Relaxed structures: Ir4Rh3

In Ir4Rh3, a fraction x of the Rh atoms was replaced by Ag. Every composition used one cell of 14 atoms with 6 of these sites, and the atoms and the lattice relaxed.

Ir4Rh3 (Fmmm), relaxed in r2SCAN:
{"group": "Fmmm", "cell": {"a": 3.825, "b": 3.826, "c": 26.778}, "sites": [["Ir", "8i", 0, 0, 0.1428], ["Ir", "8i", 0, 0, 0.4277], ["Rh", "4a", 0, 0, 0], ["Rh", "8i", 0, 0, 0.2861]]}

Ir4Rh3 (Fmmm), relaxed in PBEsol:
{"group": "Fmmm", "cell": {"a": 3.809, "b": 3.81, "c": 26.653}, "sites": [["Ir", "8i", 0, 0, 0.1429], ["Ir", "8i", 0, 0, 0.4278], ["Rh", "4a", 0, 0, 0], ["Rh", "8i", 0, 0, 0.286]]}

Ir4AgRh2 (Amm2), relaxed in PBEsol:
{"group": "Amm2", "cell": {"a": 3.841, "b": 3.836, "c": 27.066}, "sites": [["Ag", "2a", 0, 0, 0.0004], ["Ag", "2b", 0.5, 0, 0.7845], ["Ir", "2a", 0, 0, 0.1424], ["Ir", "2a", 0, 0, 0.4266], ["Ir", "2a", 0, 0, 0.5746], ["Ir", "2a", 0, 0, 0.8594], ["Ir", "2b", 0.5, 0, 0.0747], ["Ir", "2b", 0.5, 0, 0.3584], ["Ir", "2b", 0.5, 0, 0.6436], ["Ir", "2b", 0.5, 0, 0.9256], ["Rh", "2a", 0, 0, 0.2863], ["Rh", "2a", 0, 0, 0.7116], ["Rh", "2b", 0.5, 0, 0.2117], ["Rh", "2b", 0.5, 0, 0.5002]]}

Ir4Ag2Rh (Cmcm), relaxed in PBEsol:
{"group": "Cmcm", "cell": {"a": 3.856, "b": 27.661, "c": 3.862}, "sites": [["Ag", "4c", 0, 0.25, 0.75], ["Ag", "4c", 0, 0.4649, 0.25], ["Ir", "4c", 0, 0.1087, 0.75], ["Ir", "4c", 0, 0.1736, 0.25], ["Ir", "4c", 0, 0.3275, 0.25], ["Ir", "4c", 0, 0.3916, 0.75], ["Rh", "4c", 0, 0.0389, 0.25]]}

Ir8Ag5Rh (Amm2), relaxed in PBEsol:
{"group": "Amm2", "cell": {"a": 3.866, "b": 3.866, "c": 28.034}, "sites": [["Ag", "2a", 0, 0, 0.0006], ["Ag", "2a", 0, 0, 0.2861], ["Ag", "2b", 0.5, 0, 0.2131], ["Ag", "2b", 0.5, 0, 0.5006], ["Ag", "2b", 0.5, 0, 0.7861], ["Ir", "2a", 0, 0, 0.1399], ["Ir", "2a", 0, 0, 0.4244], ["Ir", "2a", 0, 0, 0.5759], ["Ir", "2a", 0, 0, 0.8619], ["Ir", "2b", 0.5, 0, 0.0772], ["Ir", "2b", 0.5, 0, 0.3624], ["Ir", "2b", 0.5, 0, 0.6401], ["Ir", "2b", 0.5, 0, 0.9244], ["Rh", "2a", 0, 0, 0.7072]]}

Ir4Ag3 (Fmmm), relaxed in r2SCAN:
{"group": "Fmmm", "cell": {"a": 3.892, "b": 3.896, "c": 28.692}, "sites": [["Ag", "4a", 0, 0, 0], ["Ag", "8i", 0, 0, 0.2884], ["Ir", "8i", 0, 0, 0.1362], ["Ir", "8i", 0, 0, 0.4242]]}

Ir4Ag3 (Fmmm), relaxed in PBEsol:
{"group": "Fmmm", "cell": {"a": 3.874, "b": 3.875, "c": 28.319}, "sites": [["Ag", "4a", 0, 0, 0], ["Ag", "8i", 0, 0, 0.2881], ["Ir", "8i", 0, 0, 0.1369], ["Ir", "8i", 0, 0, 0.4246]]}
